HfTa3Si2 (Fmm2)

The starting structure is a calculated one from the Open Quantum Materials Database.

The DFT code relaxed the cell in r2SCAN, with the DFT code's soft PAW datasets, plane waves to 500 eV, Gaussian smearing of 0.1 eV. A copy was also relaxed with the hybrid HSE06.

Computing times, on virtual CPUs of a shared Intel Xeon server
Method | k-points | One run
r2SCAN | 9×9×9 | 2.2 min on 1 CPU
r2SCAN+SOC | 9×9×9 | 3.4 min on 2 CPUs
HSE06 | 7×7×7 | 2.4 min on 4 CPUs
One run is the wall time to compute the 6-atom cell from scratch, at fixed geometry with those k-points, plus any analysis of its bands, orbitals and charges, which differs between methods.

The plasma energy is the unscreened one, from the bands' slopes on the Fermi surface, which was sampled on a fine grid of its own, and not on the k-mesh. It is not the plasmon's energy, which is shifted by transitions between bands. Among metals that have been measured, Drude fits to optical data mostly come within 10% of such values for simple and noble metals. They are up to about 40% lower for transition metals and their compounds, and lower still for strongly correlated ones. The mean over directions is a root mean square. Spin-orbit coupling can matter with Hf and Ta: in tests on metals with 5d elements, it lowered the plasma energy by 5% typically and 17% at most. The resistivity is only the part that phonons cause in a perfect, ordered crystal, by the Boltzmann equation with harmonic phonons and no thermal expansion. In tests, half of 74 compounds measured 1.1 to 2 times r2SCAN's value, or 1.2 to 2.1 times PBEsol's, in part from their defects. A quarter measured more, carbides often several times as much, and a few about a third less than was computed. Spin-orbit coupling is left out, and can matter with Hf or Ta: in tests with Ta, W, Re, Ir and Pt, leaving it out put the resistivity 4 to 36% low. The mean over directions is the inverse of the mean conductivity, and is near a polycrystal's value. HSE06 tends to make a metal's bands too wide and its moments too large, so a GGA is often nearer to measurement.

The crystal is orthorhombic (Fmm2). Its primitive cell in POSCAR format:
HfTa3Si2
1.0
0 4.444 4.3862
2.5439 0 4.3862
2.5439 4.444 0
Si Hf Ta
2 1 3
Direct
0.4074 0.4074 0.0926
0.9074 0.9074 0.5926
0.9999 0.9999 0.0001
0.3248 0.3248 0.6752
0.8192 0.497 0.503
0.497 0.8192 0.1808

At 0 K, r2SCAN finds no imaginary vibration in a supercell of 48 atoms.

Property | r2SCAN | HSE06
Formation energy (eV/atom) | −0.640 | −0.689
Volume per atom (Å³) | 16.53 | 16.54
Resistivity from phonons at 300 K (mean over directions), in μΩ cm | 34.1 | n/a
Drude plasma energy (mean over directions), in eV | 3.88 | n/a

It has no band gap in r2SCAN, and the states at the Fermi level are mainly Ta d. It has none in HSE06 either.